Relaxed structures: GaAl2C

Films of GaAl2C with (10-10) faces were cut to different thicknesses. Each has the bulk's composition, and bare surfaces. Indices refer to the conventional cell of the ordered crystal (P63/mmc). The in-plane lattice was held at the bulk's, and all atoms relaxed.

GaAl2C (P63/mmc), relaxed in PBEsol:
{"group": "P6_3/mmc", "cell": {"a": 3.054, "c": 13.2}, "sites": [["Al", "4f", "1/3", "2/3", 0.5789], ["C", "2a", 0, 0, 0], ["Ga", "2c", "1/3", "2/3", 0.25]]}

The (10-10) surface of GaAl2C (P63/mmc), 5.3 Å film, relaxed in r2SCAN:
16
Lattice="3.0521 0 0 0 13.2202 0 0 0 17.4074" pbc="T T F"
Ga 0 3.305 5.472
Al 0 8.566 7.308
Al 0 11.264 7.308
Ga 1.526 3.305 7.634
C 1.526 7.309 7.553
C 1.526 12.522 7.553
Al 0 0.663 7.772
Al 0 5.947 7.772
Al 1.526 7.273 9.635
Al 1.526 12.557 9.635
Ga 0 9.915 9.773
C 0 0.698 9.854
C 0 5.912 9.854
Al 1.526 1.956 10.099
Al 1.526 4.654 10.099
Ga 1.526 9.915 11.935

The (10-10) surface of GaAl2C (P63/mmc), 5.3 Å film, relaxed in PBEsol:
16
Lattice="3.0535 0 0 0 13.2 0 0 0 17.4074" pbc="T T F"
Ga 0 3.3 5.548
Al 0 8.54 7.296
Al 0 11.26 7.296
C 1.527 7.283 7.543
C 1.527 12.517 7.543
Ga 1.527 3.3 7.699
Al 0 0.686 7.773
Al 0 5.914 7.773
Al 1.527 7.286 9.634
Al 1.527 12.514 9.634
Ga 0 9.9 9.709
C 0 0.683 9.864
C 0 5.917 9.864
Al 1.527 1.94 10.111
Al 1.527 4.66 10.111
Ga 1.527 9.9 11.859

The (10-10) surface of GaAl2C (P63/mmc), 7.9 Å film, relaxed in r2SCAN:
24
Lattice="3.0521 0 0 0 13.2202 0 0 0 20.0518" pbc="T T F"
Ga 0 3.305 6.468
Al 0 8.551 6.922
Al 0 11.279 6.922
C 1.526 7.318 7.35
C 1.526 12.512 7.35
Al 0 0.555 7.819
Al 0 6.055 7.819
Ga 1.526 3.305 8.585
Ga 0 9.915 9.334
Al 1.526 7.749 9.363
Al 1.526 12.081 9.363
C 0 0 10.026
C 0 6.61 10.026
Al 1.526 1.139 10.689
Ga 0 3.305 10.718
Al 1.526 5.471 10.689
Ga 1.526 9.915 11.467
Al 0 7.165 12.233
Al 0 12.665 12.233
C 1.526 0.708 12.702
C 1.526 5.902 12.702
Al 0 1.941 13.13
Al 0 4.669 13.13
Ga 0 9.915 13.584

The (10-10) surface of GaAl2C (P63/mmc), 7.9 Å film, relaxed in PBEsol:
24
Lattice="3.0535 0 0 0 13.2 0 0 0 20.0518" pbc="T T F"
Ga 0 3.3 6.466
Al 0 8.53 6.924
Al 0 11.27 6.924
C 1.527 7.297 7.353
C 1.527 12.503 7.353
Al 0 0.573 7.848
Al 0 6.027 7.848
Ga 1.527 3.3 8.588
Ga 0 9.9 9.318
Al 1.527 7.747 9.368
Al 1.527 12.053 9.368
C 0 0 10.026
C 0 6.6 10.026
Al 1.527 1.147 10.684
Ga 0 3.3 10.733
Al 1.527 5.453 10.684
Ga 1.527 9.9 11.464
Al 0 7.173 12.204
Al 0 12.627 12.204
C 1.527 0.697 12.699
C 1.527 5.903 12.699
Al 0 1.93 13.128
Al 0 4.67 13.128
Ga 0 9.9 13.586

The (10-10) surface of GaAl2C (P63/mmc), 10.6 Å film, relaxed in r2SCAN:
32
Lattice="3.0521 0 0 0 13.2202 0 0 0 22.6962" pbc="T T F"
Al 0 8.321 6.823
Al 0 11.51 6.823
Ga 0 3.305 7.341
C 1.526 7.11 7.252
C 1.526 12.72 7.252
Al 0 0.712 7.818
Al 0 5.898 7.818
Ga 0 9.915 8.843
Al 1.526 7.735 9.217
Al 1.526 12.095 9.217
Ga 1.526 3.305 9.485
C 0 6.615 9.968
C 0 13.215 9.968
Al 1.526 0.999 10.851
Al 1.526 5.611 10.851
Ga 1.526 9.915 11.047
Ga 0 3.305 11.649
Al 0 7.609 11.845
Al 0 12.221 11.845
C 1.526 0.005 12.729
C 1.526 6.605 12.729
Ga 0 9.915 13.211
Al 0 1.125 13.479
Al 0 5.485 13.479
Ga 1.526 3.305 13.853
Al 1.526 7.322 14.878
Al 1.526 12.508 14.878
C 0 0.5 15.444
C 0 6.11 15.444
Ga 1.526 9.915 15.355
Al 1.526 1.71 15.873
Al 1.526 4.9 15.873

The (10-10) surface of GaAl2C (P63/mmc), 10.6 Å film, relaxed in PBEsol:
32
Lattice="3.0535 0 0 0 13.2 0 0 0 22.6962" pbc="T T F"
Al 0 8.288 6.835
Al 0 11.513 6.835
Ga 0 3.3 7.227
C 1.527 7.082 7.272
C 1.527 12.718 7.272
Al 0 0.727 7.883
Al 0 5.873 7.883
Ga 0 9.9 8.856
Al 1.527 7.735 9.231
Al 1.527 12.065 9.231
Ga 1.527 3.3 9.385
C 0 0 9.972
C 0 6.6 9.972
Al 1.527 1.013 10.854
Al 1.527 5.587 10.854
Ga 1.527 9.9 11.093
Ga 0 3.3 11.603
Al 0 7.613 11.842
Al 0 12.187 11.842
C 1.527 0 12.724
C 1.527 6.6 12.724
Ga 0 9.9 13.311
Al 0 1.135 13.465
Al 0 5.465 13.465
Ga 1.527 3.3 13.84
Al 1.527 7.327 14.814
Al 1.527 12.473 14.814
C 0 0.482 15.425
C 0 6.118 15.425
Ga 1.527 9.9 15.47
Al 1.527 1.688 15.861
Al 1.527 4.913 15.861

The (10-10) surface of GaAl2C (P63/mmc), 13.2 Å film, relaxed in r2SCAN:
40
Lattice="3.0521 0 0 0 13.2202 0 0 0 25.3406" pbc="T T F"
Al 0 8.243 6.834
Al 0 11.587 6.834
C 1.526 7.055 7.245
C 1.526 12.775 7.245
Ga 0 3.305 7.668
Al 0 0.752 7.856
Al 0 5.858 7.856
Ga 0 9.915 8.779
Al 1.526 7.738 9.201
Al 1.526 12.092 9.201
Ga 1.526 3.305 9.788
C 0 6.613 9.948
C 0 13.217 9.948
Al 1.526 0.97 10.858
Al 1.526 5.64 10.858
Ga 1.526 9.915 11.037
Al 0 7.664 11.786
Al 0 12.166 11.786
Ga 0 3.305 11.963
C 1.526 0 12.67
C 1.526 6.61 12.67
Ga 0 9.915 13.378
Al 0 1.054 13.555
Al 0 5.556 13.555
Ga 1.526 3.305 14.304
Al 1.526 7.58 14.482
Al 1.526 12.25 14.482
C 0 0.003 15.393
C 0 6.607 15.393
Ga 1.526 9.915 15.552
Al 1.526 1.128 16.14
Al 1.526 5.482 16.14
Ga 0 3.305 16.561
Al 0 7.362 17.484
Al 0 12.469 17.484
Ga 0 9.915 17.672
C 1.526 0.445 18.095
C 1.526 6.165 18.095
Al 0 1.633 18.506
Al 0 4.977 18.506

The (10-10) surface of GaAl2C (P63/mmc), 13.2 Å film, relaxed in PBEsol:
40
Lattice="3.0535 0 0 0 13.2 0 0 0 25.3406" pbc="T T F"
Al 0 8.273 6.843
Al 0 11.527 6.843
C 1.527 7.072 7.252
C 1.527 12.728 7.252
Ga 0 3.3 7.545
Al 0 0.735 7.877
Al 0 5.865 7.877
Ga 0 9.9 8.856
Al 1.527 7.733 9.215
Al 1.527 12.067 9.215
Ga 1.527 3.3 9.664
C 0 0.006 9.949
C 0 6.594 9.949
Al 1.527 0.991 10.862
Al 1.527 5.609 10.862
Ga 1.527 9.9 11.11
Al 0 7.655 11.79
Al 0 12.145 11.79
Ga 0 3.3 11.888
C 1.527 0 12.67
C 1.527 6.6 12.67
Ga 0 9.9 13.452
Al 0 1.055 13.551
Al 0 5.545 13.551
Ga 1.527 3.3 14.231
Al 1.527 7.591 14.479
Al 1.527 12.209 14.479
C 0 6.606 15.392
C 0 13.194 15.392
Ga 1.527 9.9 15.677
Al 1.527 1.133 16.125
Al 1.527 5.467 16.125
Ga 0 3.3 16.485
Al 0 7.335 17.464
Al 0 12.465 17.464
Ga 0 9.9 17.795
C 1.527 0.472 18.089
C 1.527 6.128 18.089
Al 0 1.673 18.498
Al 0 4.927 18.498
